Computed properties of CoPtGe2 (P4/mmm)

CoPtGe2 was built from CoPtAl2 (P4/mmm; itself made from CoNiAl2 by substitution) by replacing Al by Ge.

How was it computed?
PBE: plane-wave DFT (VASP), gave the structure
r2SCAN: meta-GGA DFT (GPAW), at the PBE geometry

Computing times, on virtual CPUs of a shared server
Method | k-points | One run
PBE (VASP) | 13×13×7 | not given
r2SCAN (GPAW) | 13×13×7 | 3.4 min on 4 CPUs
One run is the wall time to compute the 4-atom cell from scratch, at fixed geometry with those k-points, plus any analysis of its bands, orbitals and charges, which differs between methods.

A machine-learned potential finds that this structure, once disturbed, distorts and gains at least 137 meV per atom. The plasma energy is the unscreened one, from the bands' slopes on the Fermi surface, which was sampled on a fine grid of its own, and not on the k-mesh. It is not the plasmon's energy, which is shifted by transitions between bands. Among metals that have been measured, Drude fits to optical data mostly come within 10% of such values for simple and noble metals. They are up to about 40% lower for transition metals and their compounds, and lower still for strongly correlated ones. The mean over directions is a root mean square. Spin-orbit coupling can matter with Pt: in tests on metals with 5d elements, it lowered the plasma energy by 5% typically and 17% at most. Bulk CoPtGe2 was computed with parallel spins. At its relaxed geometry under PBE, the lower of two antiparallel starts ends within 15 meV per magnetic atom, so the true order is left open.

Where are the atoms?
{"space_group": "P4/mmm (No. 123)", "abc_angstrom": [3.125, 3.125, 5.914], "angles": [90, 90, 90], "sites": [["Ge", "2g", 0, 0, 0.2303], ["Co", "1c", 0.5, 0.5, 0], ["Pt", "1d", 0.5, 0.5, 0.5]]}

What does the calculation predict?
Method | Formation energy (eV/atom) | Spin moment per atom (μB) | Volume per atom (Å³) | Drude plasma energy (mean over directions), in eV
PBE | −0.017 | 0.21 | 14.43 | 5.86
r2SCAN | n/a | 0.37 | n/a | n/a

It has no band gap in PBE, and the states at the Fermi level are mainly Co d.